Relaxed structures: C7H4BrNO

Hydrostatic pressure was applied to C7H4BrNO. The atoms and the lattice relaxed at each pressure.

C7H4BrNO (P21), relaxed in HSE06+D3 (VASP):
{"group": "P2_1", "cell": {"a": 3.904, "b": 9.56, "c": 9.107, "beta": 98.98}, "sites": [["Br", "2a", 0.447, 0.9943, 0.1282], ["C", "2a", 0.0471, 0.3773, 0.2877], ["C", "2a", 0.0803, 0.635, 0.2732], ["C", "2a", 0.1049, 0.1253, 0.8657], ["C", "2a", 0.1454, 0.8701, 0.8574], ["C", "2a", 0.1621, 0.5087, 0.3528], ["C", "2a", 0.1758, 0.2822, 0.3946], ["C", "2a", 0.2123, 0.9933, 0.9306], ["H", "2a", 0.1649, 0.735, 0.3209], ["H", "2a", 0.1728, 0.1696, 0.4031], ["H", "2a", 0.1738, 0.2195, 0.9291], ["H", "2a", 0.232, 0.7708, 0.9063], ["N", "2a", 0.3426, 0.4928, 0.4871], ["O", "2a", 0.3479, 0.35, 0.5109]]}

C7H4BrNO (P21), relaxed in rVV10 (our DFT code):
{"group": "P2_1", "cell": {"a": 3.797, "b": 9.517, "c": 8.867, "beta": 97.25}, "sites": [["Br", "2a", 0.4555, 0.9952, 0.1415], ["C", "2a", 0.0388, 0.3764, 0.2875], ["C", "2a", 0.076, 0.6369, 0.2723], ["C", "2a", 0.1134, 0.1274, 0.8699], ["C", "2a", 0.1564, 0.8695, 0.8603], ["C", "2a", 0.158, 0.5095, 0.3536], ["C", "2a", 0.1689, 0.2791, 0.3957], ["C", "2a", 0.2223, 0.9945, 0.9357], ["H", "2a", 0.1635, 0.738, 0.3204], ["H", "2a", 0.1637, 0.1652, 0.4031], ["H", "2a", 0.1821, 0.223, 0.9343], ["H", "2a", 0.2446, 0.7689, 0.9097], ["N", "2a", 0.3438, 0.4942, 0.4912], ["O", "2a", 0.3476, 0.3461, 0.5159]]}

C7H4BrNO (P21), relaxed in r2SCAN+D3(BJ) (our DFT code):
{"group": "P2_1", "cell": {"a": 3.811, "b": 9.538, "c": 8.9, "beta": 97.39}, "sites": [["Br", "2a", 0.4503, 0.9943, 0.1365], ["C", "2a", 0.0389, 0.3771, 0.2872], ["C", "2a", 0.0761, 0.6355, 0.2719], ["C", "2a", 0.111, 0.1259, 0.8691], ["C", "2a", 0.1542, 0.8698, 0.8595], ["C", "2a", 0.1573, 0.509, 0.3525], ["C", "2a", 0.1675, 0.2813, 0.3955], ["C", "2a", 0.2191, 0.9938, 0.9342], ["H", "2a", 0.1617, 0.1685, 0.4042], ["H", "2a", 0.1617, 0.7358, 0.3196], ["H", "2a", 0.1793, 0.2204, 0.9333], ["H", "2a", 0.2421, 0.7703, 0.9087], ["N", "2a", 0.3401, 0.4935, 0.4887], ["O", "2a", 0.3429, 0.3487, 0.5133]]}

C7H4BrNO (P21), relaxed in r2SCAN+D3(BJ)-ATM (our DFT code):
{"group": "P2_1", "cell": {"a": 3.829, "b": 9.574, "c": 8.928, "beta": 97.29}, "sites": [["Br", "2a", 0.4458, 0.9935, 0.1334], ["C", "2a", 0.0441, 0.3774, 0.2883], ["C", "2a", 0.0771, 0.635, 0.273], ["C", "2a", 0.109, 0.125, 0.8674], ["C", "2a", 0.1479, 0.8698, 0.8578], ["C", "2a", 0.1596, 0.5092, 0.3533], ["C", "2a", 0.1736, 0.2823, 0.3963], ["C", "2a", 0.2146, 0.9932, 0.9321], ["H", "2a", 0.161, 0.7351, 0.3205], ["H", "2a", 0.17, 0.1699, 0.405], ["H", "2a", 0.1788, 0.219, 0.9314], ["H", "2a", 0.2339, 0.7705, 0.9069], ["N", "2a", 0.3417, 0.4941, 0.489], ["O", "2a", 0.3468, 0.3499, 0.5136]]}

C7H4BrNO (P21), at 1 GPa, relaxed in HSE06+D3 (VASP):
{"group": "P2_1", "cell": {"a": 3.747, "b": 9.396, "c": 8.891, "beta": 98.15}, "sites": [["Br", "2a", 0.4555, 0.9958, 0.1401], ["C", "2a", 0.0365, 0.3759, 0.2853], ["C", "2a", 0.0749, 0.6377, 0.2709], ["C", "2a", 0.1135, 0.1281, 0.8708], ["C", "2a", 0.1561, 0.5091, 0.3519], ["C", "2a", 0.1584, 0.869, 0.8629], ["C", "2a", 0.1657, 0.2786, 0.394], ["C", "2a", 0.2235, 0.9943, 0.9377], ["H", "2a", 0.1598, 0.1642, 0.4024], ["H", "2a", 0.1624, 0.7393, 0.3195], ["H", "2a", 0.1822, 0.2243, 0.9351], ["H", "2a", 0.2471, 0.7681, 0.9128], ["N", "2a", 0.3397, 0.4923, 0.489], ["O", "2a", 0.3423, 0.3471, 0.5129]]}

C7H4BrNO (P21), at 1 GPa, relaxed in rVV10 (our DFT code):
{"group": "P2_1", "cell": {"a": 3.681, "b": 9.368, "c": 8.751, "beta": 96.78}, "sites": [["Br", "2a", 0.4632, 0.9965, 0.1498], ["C", "2a", 0.029, 0.3751, 0.2848], ["C", "2a", 0.0708, 0.6394, 0.2701], ["C", "2a", 0.1217, 0.1302, 0.8737], ["C", "2a", 0.1525, 0.5098, 0.352], ["C", "2a", 0.1595, 0.2757, 0.3939], ["C", "2a", 0.1682, 0.8686, 0.8648], ["C", "2a", 0.2325, 0.9956, 0.941], ["H", "2a", 0.1512, 0.1601, 0.4013], ["H", "2a", 0.1607, 0.7419, 0.3189], ["H", "2a", 0.1905, 0.2276, 0.9383], ["H", "2a", 0.2582, 0.7666, 0.9149], ["N", "2a", 0.3414, 0.4935, 0.4911], ["O", "2a", 0.3427, 0.343, 0.5156]]}

C7H4BrNO (P21), at 1 GPa, relaxed in r2SCAN+D3(BJ) (our DFT code):
{"group": "P2_1", "cell": {"a": 3.682, "b": 9.363, "c": 8.747, "beta": 96.79}, "sites": [["Br", "2a", 0.4587, 0.9956, 0.1458], ["C", "2a", 0.0286, 0.3755, 0.285], ["C", "2a", 0.0721, 0.6384, 0.2696], ["C", "2a", 0.1186, 0.129, 0.8734], ["C", "2a", 0.1526, 0.5096, 0.3512], ["C", "2a", 0.1578, 0.2775, 0.3947], ["C", "2a", 0.1673, 0.8686, 0.8638], ["C", "2a", 0.2298, 0.9948, 0.9398], ["H", "2a", 0.1487, 0.1628, 0.4035], ["H", "2a", 0.1613, 0.7403, 0.3179], ["H", "2a", 0.1867, 0.2254, 0.9383], ["H", "2a", 0.258, 0.7674, 0.9136], ["N", "2a", 0.3395, 0.4931, 0.4893], ["O", "2a", 0.3388, 0.3456, 0.5141]]}

C7H4BrNO (P21), at 1 GPa, relaxed in r2SCAN+D3(BJ)-ATM (our DFT code):
{"group": "P2_1", "cell": {"a": 3.696, "b": 9.387, "c": 8.763, "beta": 96.73}, "sites": [["Br", "2a", 0.4562, 0.9953, 0.144], ["C", "2a", 0.031, 0.3758, 0.2858], ["C", "2a", 0.0733, 0.638, 0.2702], ["C", "2a", 0.1168, 0.1285, 0.8724], ["C", "2a", 0.1539, 0.5095, 0.3517], ["C", "2a", 0.1602, 0.2782, 0.3953], ["C", "2a", 0.1644, 0.8687, 0.8627], ["C", "2a", 0.2273, 0.9946, 0.9386], ["H", "2a", 0.1519, 0.1637, 0.4041], ["H", "2a", 0.162, 0.7397, 0.3183], ["H", "2a", 0.1852, 0.2246, 0.9372], ["H", "2a", 0.2547, 0.7677, 0.9123], ["N", "2a", 0.3401, 0.4933, 0.4895], ["O", "2a", 0.3401, 0.3462, 0.5144]]}

C7H4BrNO (P21), at 2 GPa, relaxed in HSE06+D3 (VASP):
{"group": "P2_1", "cell": {"a": 3.655, "b": 9.272, "c": 8.749, "beta": 97.4}, "sites": [["Br", "2a", 0.4606, 0.9965, 0.1464], ["C", "2a", 0.0309, 0.3748, 0.2842], ["C", "2a", 0.073, 0.6398, 0.2695], ["C", "2a", 0.1184, 0.1302, 0.8736], ["C", "2a", 0.1541, 0.5096, 0.3514], ["C", "2a", 0.161, 0.2761, 0.394], ["C", "2a", 0.1665, 0.8681, 0.8654], ["C", "2a", 0.2303, 0.995, 0.9413], ["H", "2a", 0.1534, 0.1602, 0.4025], ["H", "2a", 0.1627, 0.7427, 0.3183], ["H", "2a", 0.1872, 0.2277, 0.9384], ["H", "2a", 0.257, 0.7658, 0.9155], ["N", "2a", 0.3404, 0.4922, 0.4899], ["O", "2a", 0.3412, 0.3451, 0.514]]}

C7H4BrNO (P21), at 2 GPa, relaxed in rVV10 (our DFT code):
{"group": "P2_1", "cell": {"a": 3.607, "b": 9.254, "c": 8.665, "beta": 96.28}, "sites": [["Br", "2a", 0.4678, 0.9971, 0.1542], ["C", "2a", 0.0242, 0.3741, 0.2837], ["C", "2a", 0.0687, 0.6414, 0.2689], ["C", "2a", 0.1264, 0.1322, 0.8758], ["C", "2a", 0.1506, 0.5102, 0.3512], ["C", "2a", 0.1551, 0.2733, 0.3934], ["C", "2a", 0.175, 0.8677, 0.8669], ["C", "2a", 0.2385, 0.9962, 0.9437], ["H", "2a", 0.1446, 0.1565, 0.4009], ["H", "2a", 0.1603, 0.745, 0.3179], ["H", "2a", 0.1956, 0.2309, 0.9405], ["H", "2a", 0.2661, 0.7646, 0.9171], ["N", "2a", 0.3422, 0.4934, 0.4911], ["O", "2a", 0.3417, 0.3412, 0.5157]]}

C7H4BrNO (P21), at 2 GPa, relaxed in r2SCAN+D3(BJ) (our DFT code):
{"group": "P2_1", "cell": {"a": 3.601, "b": 9.239, "c": 8.649, "beta": 96.32}, "sites": [["Br", "2a", 0.464, 0.9963, 0.1512], ["C", "2a", 0.0231, 0.3745, 0.2838], ["C", "2a", 0.0701, 0.6406, 0.2683], ["C", "2a", 0.1235, 0.1312, 0.8758], ["C", "2a", 0.1507, 0.51, 0.3504], ["C", "2a", 0.1529, 0.2749, 0.3942], ["C", "2a", 0.1752, 0.8677, 0.8662], ["C", "2a", 0.2364, 0.9956, 0.9431], ["H", "2a", 0.1417, 0.1587, 0.403], ["H", "2a", 0.1615, 0.7437, 0.3169], ["H", "2a", 0.1916, 0.2291, 0.9408], ["H", "2a", 0.2675, 0.7653, 0.9163], ["N", "2a", 0.3405, 0.4929, 0.4895], ["O", "2a", 0.3379, 0.3434, 0.5144]]}

C7H4BrNO (P21), at 2 GPa, relaxed in r2SCAN+D3(BJ)-ATM (our DFT code):
{"group": "P2_1", "cell": {"a": 3.612, "b": 9.265, "c": 8.662, "beta": 96.27}, "sites": [["Br", "2a", 0.4616, 0.996, 0.1496], ["C", "2a", 0.0253, 0.3747, 0.2845], ["C", "2a", 0.071, 0.6401, 0.2689], ["C", "2a", 0.1219, 0.1306, 0.875], ["C", "2a", 0.1518, 0.5099, 0.3509], ["C", "2a", 0.1552, 0.2756, 0.3948], ["C", "2a", 0.1723, 0.8678, 0.8652], ["C", "2a", 0.2341, 0.9953, 0.9419], ["H", "2a", 0.1448, 0.1597, 0.4037], ["H", "2a", 0.1618, 0.743, 0.3173], ["H", "2a", 0.1905, 0.2282, 0.94], ["H", "2a", 0.2642, 0.7656, 0.9151], ["N", "2a", 0.3409, 0.4932, 0.4898], ["O", "2a", 0.339, 0.3441, 0.5148]]}

C7H4BrNO (P21), at 4 GPa, relaxed in HSE06+D3 (VASP):
{"group": "P2_1", "cell": {"a": 3.53, "b": 9.103, "c": 8.565, "beta": 96.26}, "sites": [["Br", "2a", 0.4681, 0.9968, 0.1542], ["C", "2a", 0.0237, 0.3735, 0.2831], ["C", "2a", 0.0699, 0.6429, 0.2674], ["C", "2a", 0.1262, 0.1329, 0.8772], ["C", "2a", 0.1521, 0.5105, 0.3504], ["C", "2a", 0.1559, 0.2728, 0.3941], ["C", "2a", 0.1777, 0.8665, 0.8682], ["C", "2a", 0.2402, 0.9954, 0.9458], ["H", "2a", 0.1457, 0.155, 0.4031], ["H", "2a", 0.162, 0.7476, 0.316], ["H", "2a", 0.1963, 0.2321, 0.9427], ["H", "2a", 0.2708, 0.7624, 0.9181], ["N", "2a", 0.3433, 0.4925, 0.4904], ["O", "2a", 0.342, 0.3428, 0.5151]]}

C7H4BrNO (P21), at 4 GPa, relaxed in rVV10 (our DFT code):
{"group": "P2_1", "cell": {"a": 3.504, "b": 9.092, "c": 8.539, "beta": 95.52}, "sites": [["Br", "2a", 0.4735, 0.9977, 0.1601], ["C", "2a", 0.018, 0.3728, 0.2825], ["C", "2a", 0.0678, 0.6442, 0.2673], ["C", "2a", 0.1315, 0.135, 0.8785], ["C", "2a", 0.149, 0.27, 0.3931], ["C", "2a", 0.1495, 0.5108, 0.3502], ["C", "2a", 0.1842, 0.8665, 0.8692], ["C", "2a", 0.2461, 0.997, 0.9473], ["H", "2a", 0.1342, 0.1514, 0.401], ["H", "2a", 0.1624, 0.7494, 0.3162], ["H", "2a", 0.201, 0.2355, 0.9434], ["H", "2a", 0.2775, 0.7617, 0.9195], ["N", "2a", 0.3448, 0.4933, 0.4912], ["O", "2a", 0.3408, 0.3385, 0.5162]]}

C7H4BrNO (P21), at 4 GPa, relaxed in r2SCAN+D3(BJ) (our DFT code):
{"group": "P2_1", "cell": {"a": 3.493, "b": 9.063, "c": 8.514, "beta": 95.59}, "sites": [["Br", "2a", 0.4709, 0.9973, 0.1578], ["C", "2a", 0.0161, 0.373, 0.2824], ["C", "2a", 0.0693, 0.6436, 0.2666], ["C", "2a", 0.1286, 0.1344, 0.8788], ["C", "2a", 0.1462, 0.2711, 0.3937], ["C", "2a", 0.1497, 0.5105, 0.3494], ["C", "2a", 0.1857, 0.8665, 0.8689], ["C", "2a", 0.2448, 0.9966, 0.947], ["H", "2a", 0.1305, 0.1529, 0.403], ["H", "2a", 0.1642, 0.7484, 0.3153], ["H", "2a", 0.1966, 0.2344, 0.9441], ["H", "2a", 0.2807, 0.7623, 0.9191], ["N", "2a", 0.3438, 0.4925, 0.4898], ["O", "2a", 0.3372, 0.3403, 0.515]]}

C7H4BrNO (P21), at 4 GPa, relaxed in r2SCAN+D3(BJ)-ATM (our DFT code):
{"group": "P2_1", "cell": {"a": 3.501, "b": 9.082, "c": 8.523, "beta": 95.59}, "sites": [["Br", "2a", 0.4699, 0.9971, 0.157], ["C", "2a", 0.0172, 0.3731, 0.2826], ["C", "2a", 0.0691, 0.6433, 0.2669], ["C", "2a", 0.1285, 0.1339, 0.8784], ["C", "2a", 0.1477, 0.2716, 0.3938], ["C", "2a", 0.1499, 0.5105, 0.3495], ["C", "2a", 0.1842, 0.8666, 0.8685], ["C", "2a", 0.2439, 0.9964, 0.9465], ["H", "2a", 0.1328, 0.1537, 0.4031], ["H", "2a", 0.1633, 0.7479, 0.3155], ["H", "2a", 0.1969, 0.2337, 0.9437], ["H", "2a", 0.2788, 0.7625, 0.9187], ["N", "2a", 0.3437, 0.4927, 0.4897], ["O", "2a", 0.338, 0.3408, 0.5149]]}
